Relaxed structures: NaSbF6

Hydrostatic pressure was applied to NaSbF6. The atoms and the lattice relaxed at each pressure.

NaSbF6 (Fm-3m), relaxed in PBE (CP2K):
{"group": "Fm-3m", "cell": {"a": 8.605}, "sites": [["F", "24e", 0, 0, 0.2264], ["Na", "4b", 0, 0, 0.5], ["Sb", "4a", 0, 0, 0]]}

NaSbF6 (Fm-3m), at 2.5 GPa, relaxed in r2SCAN (VASP) (doubtful):
{"group": "Fm-3m", "cell": {"a": 8.086}, "sites": [["F", "24e", 0, 0, 0.2329], ["Na", "4b", 0, 0, 0.5], ["Sb", "4a", 0, 0, 0]]}

NaSbF6 (Fm-3m), at 2.5 GPa, relaxed in PBEsol (VASP):
{"group": "Fm-3m", "cell": {"a": 8.159}, "sites": [["F", "24e", 0, 0, 0.2322], ["Na", "4b", 0, 0, 0.5], ["Sb", "4a", 0, 0, 0]]}

NaSbF6 (Fm-3m), at 2.5 GPa, relaxed in PBE (CP2K):
{"group": "Fm-3m", "cell": {"a": 8.338}, "sites": [["F", "24e", 0, 0, 0.2322], ["Na", "4b", 0, 0, 0.5], ["Sb", "4a", 0, 0, 0]]}

NaSbF6 (Fm-3m), at 5 GPa, relaxed in r2SCAN (VASP):
{"group": "Fm-3m", "cell": {"a": 7.961}, "sites": [["F", "24e", 0, 0, 0.2356], ["Na", "4b", 0, 0, 0.5], ["Sb", "4a", 0, 0, 0]]}

NaSbF6 (Fm-3m), at 5 GPa, relaxed in PBEsol (VASP):
{"group": "Fm-3m", "cell": {"a": 8.018}, "sites": [["F", "24e", 0, 0, 0.2353], ["Na", "4b", 0, 0, 0.5], ["Sb", "4a", 0, 0, 0]]}

NaSbF6 (Fm-3m), at 5 GPa, relaxed in PBE (CP2K):
{"group": "Fm-3m", "cell": {"a": 8.171}, "sites": [["F", "24e", 0, 0, 0.2356], ["Na", "4b", 0, 0, 0.5], ["Sb", "4a", 0, 0, 0]]}

NaSbF6 (Fm-3m), at 10 GPa, relaxed in r2SCAN (VASP) (doubtful):
{"group": "Fm-3m", "cell": {"a": 7.787}, "sites": [["F", "24e", 0, 0, 0.2392], ["Na", "4b", 0, 0, 0.5], ["Sb", "4a", 0, 0, 0]]}

NaSbF6 (Fm-3m), at 10 GPa, relaxed in PBEsol (VASP):
{"group": "Fm-3m", "cell": {"a": 7.826}, "sites": [["F", "24e", 0, 0, 0.2392], ["Na", "4b", 0, 0, 0.5], ["Sb", "4a", 0, 0, 0]]}

NaSbF6 (Fm-3m), at 10 GPa, relaxed in PBE (CP2K):
{"group": "Fm-3m", "cell": {"a": 7.954}, "sites": [["F", "24e", 0, 0, 0.2397], ["Na", "4b", 0, 0, 0.5], ["Sb", "4a", 0, 0, 0]]}
